Relaxed structures: LaScGe

In LaScGe, every Ge atom was replaced by Si, Sn or Pb. Each began in the structure of LaScGe, and the atoms and the lattice relaxed within its symmetry.

LaScSi (I4/mmm), held on the lattice of LaScGe, relaxed in PBEsol:
{"group": "I4/mmm", "cell": {"a": 4.306, "c": 16.041}, "sites": [["La", "4e", 0, 0, 0.1769], ["Sc", "4c", 0, 0.5, 0], ["Si", "4e", 0, 0, 0.3821]]}
